Tetragonal HoOs2Sn2 from first principles

HoOs2Sn2 was built from HoRu2Sn2 (I4/mmm; itself made from HoRu2Ge2 by substitution) by replacing Ru by Fe, then replacing Fe by Os.

Method
Structure relaxed by PBEsol in the program VASP. Relaxed separately: the machine-learned potential MACE-MPA-0.

Computing times, on virtual CPUs of a shared Intel Xeon (Granite Rapids) server
Method | k-points | One run
PBEsol (VASP) | 10×10×10 | 7.8 min on 16 CPUs
MACE-MPA-0 | n/a | under 1 s on 1 CPU
One run is the wall time to compute the 5-atom cell from scratch, at fixed geometry with those k-points, plus any analysis of its bands, orbitals and charges, which differs between methods.

A machine-learned potential finds that this structure, once disturbed, distorts and gains at least 133 meV per atom. The density of states is a broadened average over interpolated bands, and can be 20% or more from the value at the Fermi level itself. PBEsol: Without U the 4f levels lie too near the Fermi level. The spins were started parallel, and another order may lie lower.

Structure
data_HoOs2Sn2
_symmetry_space_group_name_H-M 'I4/mmm'
_symmetry_Int_Tables_number 139
_cell_length_a 4.404
_cell_length_b 4.404
_cell_length_c 10.871
_cell_angle_alpha 90
_cell_angle_beta 90
_cell_angle_gamma 90
loop_
_atom_site_label
_atom_site_fract_x
_atom_site_fract_y
_atom_site_fract_z
Os1 0 0.5 0.25
Sn1 0 0 0.374
Ho1 0 0 0

Stability
At 0 K, MACE-MPA-0 finds it unstable, with imaginary vibration in a supercell of 40 atoms (down to 40i cm⁻¹).

Properties
Formation energy (eV/atom): MACE-MPA-0 gives 0.034
Spin moment per atom (μB): PBEsol gives 0.72
Volume per atom (Å³): PBEsol gives 21.08, MACE-MPA-0 gives 21.62
Bulk modulus (GPa): MACE-MPA-0 gives 139
Density of states at E_F (states/eV per atom): PBEsol gives 1.49

It has no band gap in PBEsol, and the states at the Fermi level are mainly Ho f and Os d.